Relaxed structures from a DFT study of Si on Sb's site in GaSb (F-43m)

They can include metastable forms, forms that only their symmetry keeps from distorting, and reference structures, such as a clean host or a free molecule. Many lattices were held, and may come from another functional.

A supercell with the defect (32 Ga, 31 Sb and 1 Si atoms, charge -1), relaxed in r2SCAN:
64
Lattice="0 12.2716 0 -12.2716 0 0 0 0 12.2716" pbc="T T T"
Ga -3.054 3.069 0.002
Ga -6.151 6.122 0.008
Ga -0.001 6.121 0
Ga -9.205 9.218 0
Ga -3.054 9.218 0.008
Ga -6.151 12.27 0.001
Ga -12.145 0.129 0.128
Ga -9.332 2.938 0.129
Si -10.737 1.534 1.534
Sb -4.602 1.535 1.534
Sb -7.703 4.572 1.516
Sb -10.737 7.671 1.534
Sb -4.601 7.67 1.533
Sb -1.501 10.771 1.517
Sb -1.5 4.571 1.552
Sb -7.701 10.769 1.552
Ga -9.331 0.128 2.941
Ga -12.143 2.939 2.941
Ga -3.054 0 3.068
Ga -6.153 3.068 3.067
Ga -9.206 6.121 3.069
Ga -3.054 6.122 3.06
Ga -6.15 9.216 3.06
Ga 0 9.219 3.068
Sb -7.702 1.52 4.57
Sb -1.5 1.55 4.569
Sb -10.756 4.571 4.57
Sb -4.6 4.597 4.597
Sb -7.671 7.67 4.599
Sb -1.53 7.671 4.598
Sb -4.602 10.742 4.598
Sb -10.717 10.77 4.57
Ga -6.151 0.009 6.122
Ga -9.206 3.068 6.122
Ga -3.053 3.059 6.122
Ga -12.265 6.123 6.123
Ga -6.137 6.131 6.134
Ga -9.211 9.217 6.123
Ga -3.067 9.206 6.135
Ga 0.001 12.27 6.121
Sb -10.738 1.535 7.67
Sb -4.601 1.534 7.669
Sb -7.673 4.598 7.671
Sb -1.531 4.6 7.669
Sb -10.737 7.67 7.67
Sb -4.602 7.67 7.669
Sb -7.673 10.742 7.669
Sb -1.53 10.742 7.67
Ga -3.053 0.01 9.219
Ga -6.151 3.057 9.218
Ga 0 3.07 9.219
Ga -9.212 6.122 9.218
Ga -3.069 6.133 9.207
Ga -12.265 9.216 9.217
Ga -6.137 9.206 9.205
Ga -9.206 12.27 9.22
Sb -4.604 4.597 10.742
Sb -7.672 7.671 10.74
Sb -1.531 7.67 10.74
Sb -4.6 10.742 10.74
Sb -7.702 1.549 10.77
Sb -1.501 1.521 10.771
Sb -10.719 4.571 10.771
Sb -10.757 10.769 10.77

A supercell with the defect (108 Ga, 107 Sb and 1 Si atoms, charge -1), relaxed in r2SCAN:
216
Lattice="0 18.4074 0 -18.4074 0 0 0 0 18.4074" pbc="T T T"
Ga -6.13 0.005 0.004
Ga -9.211 3.063 0.005
Ga -12.295 6.113 0.011
Ga -6.134 6.133 -0.001
Ga -15.344 9.197 0.004
Ga -9.21 9.199 0.003
Ga -3.064 9.202 -0.001
Ga -18.402 12.279 0.004
Ga -12.275 12.276 0
Ga -6.13 12.277 0.003
Ga -9.207 15.343 0
Ga -15.338 15.363 -0.001
Ga -3.045 15.363 0.01
Ga -12.293 18.405 -0.001
Ga -18.277 0.133 0.128
Ga -15.47 2.936 0.132
Si -16.875 1.531 1.536
Sb -10.753 1.534 1.536
Sb -4.589 1.534 1.533
Sb -13.843 4.565 1.518
Sb -7.67 4.599 1.534
Sb -16.875 7.655 1.534
Sb -10.748 7.658 1.533
Sb -4.592 7.659 1.534
Sb -13.808 10.737 1.534
Sb -7.67 10.737 1.534
Sb -1.532 10.737 1.534
Sb -16.874 13.82 1.536
Sb -10.749 13.817 1.537
Sb -4.592 13.816 1.533
Sb -7.67 16.875 1.534
Sb -1.498 16.91 1.515
Sb -1.498 4.565 1.552
Sb -13.842 16.908 1.553
Ga -15.467 0.133 2.937
Ga -18.275 2.938 2.936
Ga -9.21 0.004 3.064
Ga -3.045 0 3.068
Ga -12.293 3.072 3.071
Ga -6.13 3.063 3.062
Ga -15.338 6.114 3.071
Ga -9.206 6.133 3.067
Ga -3.045 6.113 3.056
Ga -18.402 9.198 3.063
Ga -12.275 9.2 3.068
Ga -6.13 9.199 3.064
Ga -15.344 12.278 3.063
Ga -9.209 12.277 3.064
Ga -3.063 12.276 3.067
Ga -6.132 15.344 3.068
Ga -12.294 15.362 3.06
Ga 0 15.366 3.07
Sb -13.842 1.519 4.569
Sb -7.67 1.533 4.6
Sb -1.497 1.551 4.566
Sb -16.892 4.564 4.567
Sb -10.741 4.598 4.6
Sb -4.595 4.596 4.597
Sb -13.809 7.664 4.599
Sb -7.668 7.667 4.6
Sb -1.531 7.662 4.598
Sb -16.873 10.737 4.6
Sb -10.739 10.737 4.6
Sb -4.599 10.737 4.6
Sb -13.808 13.809 4.601
Sb -7.67 13.807 4.6
Sb -1.529 13.812 4.597
Sb -16.851 16.909 4.567
Sb -10.745 16.877 4.601
Sb -4.596 16.877 4.597
Ga -12.295 0.011 6.114
Ga -6.132 0 6.131
Ga 0.001 -0.001 6.112
Ga -15.337 3.073 6.116
Ga -9.206 3.067 6.133
Ga -3.044 3.057 6.112
Ga -18.398 6.113 6.113
Ga -12.272 6.135 6.134
Ga -6.13 6.131 6.13
Ga -15.339 9.2 6.133
Ga -9.202 9.203 6.133
Ga -3.063 9.2 6.13
Ga -12.274 12.274 6.132
Ga -6.134 12.272 6.133
Ga 0.001 12.276 6.131
Ga -9.207 15.344 6.131
Ga -3.065 15.342 6.133
Ga -15.347 15.361 6.114
Sb -16.872 1.533 7.657
Sb -10.749 1.532 7.66
Sb -4.591 1.534 7.659
Sb -13.808 4.599 7.667
Sb -7.669 4.599 7.668
Sb -1.53 4.596 7.664
Sb -16.875 7.658 7.66
Sb -10.738 7.669 7.669
Sb -4.6 7.667 7.668
Sb -13.807 10.737 7.669
Sb -7.669 10.737 7.669
Sb -1.532 10.737 7.668
Sb -16.872 13.816 7.66
Sb -10.739 13.806 7.669
Sb -4.6 13.807 7.668
Sb -13.807 16.875 7.667
Sb -7.67 16.875 7.668
Sb -1.528 16.877 7.664
Ga -15.343 0.004 9.198
Ga -9.209 0.003 9.198
Ga -3.063 0 9.199
Ga -18.402 3.063 9.197
Ga -12.274 3.068 9.201
Ga -6.13 3.064 9.198
Ga -15.339 6.133 9.201
Ga -9.203 6.134 9.203
Ga -3.063 6.131 9.199
Ga -18.404 9.199 9.198
Ga -12.273 9.203 9.203
Ga -6.134 9.202 9.201
Ga -15.343 12.277 9.198
Ga -9.204 12.273 9.202
Ga -3.065 12.273 9.202
Ga -12.274 15.343 9.202
Ga -6.134 15.342 9.202
Ga 0.001 15.344 9.2
Sb -13.808 1.533 10.739
Sb -7.67 1.534 10.738
Sb -1.532 1.533 10.738
Sb -16.873 4.599 10.738
Sb -10.739 4.6 10.739
Sb -4.6 4.6 10.737
Sb -13.807 7.668 10.739
Sb -7.67 7.669 10.737
Sb -1.533 7.668 10.737
Sb -16.874 10.737 10.738
Sb -10.738 10.737 10.738
Sb -4.601 10.738 10.737
Sb -13.808 13.806 10.738
Sb -7.669 13.806 10.738
Sb -1.532 13.808 10.738
Sb -16.874 16.875 10.739
Sb -10.739 16.875 10.738
Sb -4.6 16.875 10.738
Ga -18.403 0.005 12.278
Ga -12.275 0 12.275
Ga -6.13 0.004 12.276
Ga -15.345 3.063 12.278
Ga -9.209 3.065 12.276
Ga -3.064 3.068 12.273
Ga -12.277 6.131 12.276
Ga -6.135 6.134 12.271
Ga 0 6.133 12.273
Ga -15.343 9.199 12.277
Ga -9.205 9.202 12.273
Ga -3.066 9.204 12.271
Ga -18.404 12.277 12.276
Ga -12.273 12.272 12.272
Ga -6.134 12.273 12.272
Ga -15.339 15.343 12.275
Ga -9.203 15.342 12.272
Ga -3.063 15.345 12.275
Sb -16.877 1.535 13.821
Sb -10.749 1.536 13.817
Sb -4.592 1.534 13.816
Sb -13.811 4.597 13.813
Sb -7.671 4.6 13.807
Sb -1.532 4.599 13.809
Sb -16.874 7.659 13.815
Sb -10.74 7.668 13.808
Sb -4.602 7.67 13.806
Sb -13.808 10.737 13.808
Sb -7.67 10.738 13.806
Sb -1.533 10.738 13.807
Sb -16.877 13.817 13.817
Sb -10.739 13.806 13.807
Sb -4.601 13.807 13.807
Sb -13.81 16.877 13.811
Sb -7.669 16.875 13.808
Sb -1.532 16.879 13.814
Ga -9.207 0.001 15.342
Ga -6.134 3.069 15.342
Ga -9.209 6.131 15.344
Ga -3.067 6.136 15.339
Ga -12.277 9.199 15.345
Ga -6.136 9.204 15.341
Ga 0 9.201 15.342
Ga -15.34 12.276 15.343
Ga -9.204 12.272 15.341
Ga -3.064 12.276 15.343
Ga -12.273 15.342 15.341
Ga -6.132 15.345 15.343
Ga -3.046 0.013 15.363
Ga -12.296 3.057 15.362
Ga -0.003 3.073 15.362
Ga -15.352 6.113 15.361
Ga -18.399 15.363 15.363
Ga -15.339 18.405 15.361
Sb -13.843 1.548 16.911
Sb -7.671 1.534 16.876
Sb -1.5 1.52 16.911
Sb -16.857 4.565 16.912
Sb -10.746 4.597 16.878
Sb -4.599 4.6 16.875
Sb -13.811 7.661 16.877
Sb -7.672 7.668 16.875
Sb -1.532 7.665 16.875
Sb -16.874 10.737 16.876
Sb -10.74 10.737 16.876
Sb -4.601 10.738 16.875
Sb -13.81 13.812 16.878
Sb -7.67 13.807 16.875
Sb -1.532 13.811 16.877
Sb -16.893 16.909 16.911
Sb -10.743 16.877 16.878
Sb -4.596 16.877 16.877
Ga -3.048 3.073 18.405
Ga -0.004 6.115 18.404

A supercell with the defect (32 Ga, 31 Sb and 1 Si atoms, charge -1), relaxed in HSE06 with r2SCAN's correction to the forces for the k-mesh:
64
Lattice="0 12.2056 0 -12.2056 0 0 0 0 12.2056" pbc="T T T"
Ga -6.117 0 0
Ga -3.037 3.051 0.001
Ga -6.117 6.09 0.009
Ga -0.001 6.089 0
Ga -9.155 9.169 0
Ga -3.038 9.168 0.009
Ga -12.085 0.121 0.122
Ga -9.277 2.929 0.121
Si -10.68 1.526 1.526
Sb -4.577 1.526 1.526
Sb -7.659 4.548 1.509
Sb -1.495 4.548 1.542
Sb -10.68 7.629 1.525
Sb -4.577 7.629 1.525
Sb -7.658 10.71 1.542
Sb -1.496 10.71 1.511
Ga -9.276 0.121 2.93
Ga -12.084 2.93 2.931
Ga -3.039 6.09 3.043
Ga -6.116 9.167 3.043
Ga -3.038 0 3.052
Ga -6.118 3.051 3.051
Ga -9.155 6.089 3.052
Ga 0 9.168 3.052
Sb -7.658 1.51 4.548
Sb -1.495 1.541 4.547
Sb -10.695 4.548 4.548
Sb -10.664 10.71 4.547
Sb -4.576 4.574 4.573
Sb -7.631 7.63 4.574
Sb -1.523 7.628 4.574
Sb -4.578 10.684 4.574
Ga -6.116 0.008 6.09
Ga 0 -0.001 6.089
Ga -3.038 3.043 6.089
Ga -9.155 3.051 6.089
Ga -12.198 6.09 6.09
Ga -6.105 6.1 6.102
Ga -9.162 9.168 6.09
Ga -3.05 9.156 6.101
Sb -10.68 1.526 7.628
Sb -4.576 1.526 7.628
Sb -7.632 4.573 7.63
Sb -1.523 4.575 7.628
Sb -10.679 7.629 7.629
Sb -4.577 7.629 7.628
Sb -7.632 10.684 7.628
Sb -1.522 10.683 7.629
Ga -9.155 0 9.169
Ga -3.038 0.009 9.168
Ga -6.116 3.042 9.168
Ga -0.001 3.052 9.168
Ga -9.163 6.089 9.168
Ga -3.051 6.101 9.157
Ga -12.198 9.167 9.168
Ga -6.104 9.156 9.156
Sb -7.658 1.542 10.71
Sb -1.496 1.51 10.71
Sb -10.664 4.548 10.71
Sb -4.578 4.573 10.684
Sb -7.631 7.629 10.682
Sb -1.523 7.63 10.683
Sb -10.696 10.71 10.709
Sb -4.576 10.684 10.683

A supercell with the defect (32 Ga, 31 Sb and 1 Si atoms, charge -1), relaxed in PBEsol with r2SCAN's correction to the forces for the k-mesh:
64
Lattice="0 12.2541 0 -12.2541 0 0 0 0 12.2541" pbc="T T T"
Ga -6.143 -0.001 0.001
Ga -3.048 3.064 0.001
Ga -6.143 6.114 0.009
Ga 0 6.111 0.001
Ga -9.192 9.206 0
Ga -3.05 9.204 0.008
Ga -12.129 0.126 0.126
Ga -9.318 2.935 0.127
Si -10.723 1.531 1.533
Sb -4.595 1.532 1.531
Sb -7.694 4.563 1.513
Sb -10.722 7.66 1.532
Sb -4.595 7.659 1.531
Sb -1.499 10.756 1.512
Sb -1.498 4.563 1.552
Sb -7.691 10.754 1.551
Ga -9.316 0.126 2.937
Ga -12.128 2.937 2.938
Ga -3.049 0.001 3.063
Ga -6.144 3.064 3.063
Ga -9.193 6.112 3.065
Ga -3.05 6.114 3.056
Ga -6.14 9.204 3.056
Ga 0.001 9.207 3.063
Sb -7.692 1.514 4.563
Sb -1.497 1.551 4.562
Sb -10.743 4.563 4.564
Sb -4.594 4.591 4.591
Sb -7.661 7.659 4.592
Sb -1.528 7.661 4.591
Sb -4.596 10.727 4.592
Sb -10.7 10.755 4.563
Ga -12.253 -0.001 6.112
Ga -6.141 0.009 6.114
Ga -9.192 3.063 6.112
Ga -3.049 3.055 6.113
Ga -12.247 6.115 6.114
Ga -6.129 6.123 6.126
Ga -9.197 9.203 6.114
Ga -3.062 9.193 6.126
Sb -10.722 1.533 7.659
Sb -4.594 1.533 7.658
Sb -7.663 4.591 7.66
Sb -1.529 4.594 7.658
Sb -10.721 7.659 7.659
Sb -4.595 7.659 7.658
Sb -7.662 10.727 7.659
Sb -1.528 10.727 7.659
Ga -9.192 0 9.207
Ga -3.049 0.01 9.205
Ga -6.142 3.054 9.204
Ga 0 3.065 9.206
Ga -9.2 6.113 9.206
Ga -3.064 6.125 9.193
Ga -12.247 9.203 9.204
Ga -6.129 9.193 9.192
Sb -4.597 4.591 10.727
Sb -7.662 7.66 10.725
Sb -1.529 7.659 10.725
Sb -4.594 10.727 10.725
Sb -1.498 1.514 10.756
Sb -7.691 1.55 10.755
Sb -10.702 4.562 10.756
Sb -10.743 10.755 10.755
